Relaxed structures: W2SSe3

Superlattices of W2SSe3 and Mo2SSe3 were built with (0001) interfaces. Each has n planes of W and then n of Mo, and n was varied. Each stands free: its atoms and lattice relaxed, so the two kinds of layer share one in-plane lattice. The two pure crystals are given unstrained, in the same structure.

MoWSSe3 (P3m1), 1 + 1 superlattice, relaxed in PBE+D3(BJ) (GPAW):
{"group": "P3m1", "cell": {"a": 3.244, "c": 12.565}, "sites": [["Mo", "1c", "2/3", "1/3", 0.7573], ["S", "1b", "1/3", "2/3", 0.8783], ["Se", "1b", "1/3", "2/3", 0.6222], ["Se", "1c", "2/3", "1/3", 0.1123], ["Se", "1c", "2/3", "1/3", 0.3825], ["W", "1b", "1/3", "2/3", 0.2475]]}

MoWSSe3 (P3m1), 2 + 2 superlattice, relaxed in PBE+D3(BJ) (GPAW):
{"group": "P3m1", "cell": {"a": 3.244, "c": 25.149}, "sites": [["Mo", "1b", "1/3", "2/3", 0.6234], ["Mo", "1c", "2/3", "1/3", 0.3789], ["S", "1b", "1/3", "2/3", 0.4394], ["S", "1b", "1/3", "2/3", 0.9392], ["Se", "1b", "1/3", "2/3", 0.3114], ["Se", "1b", "1/3", "2/3", 0.8103], ["Se", "1c", "2/3", "1/3", 0.0567], ["Se", "1c", "2/3", "1/3", 0.1917], ["Se", "1c", "2/3", "1/3", 0.5563], ["Se", "1c", "2/3", "1/3", 0.6903], ["W", "1b", "1/3", "2/3", 0.1242], ["W", "1c", "2/3", "1/3", 0.8783]]}
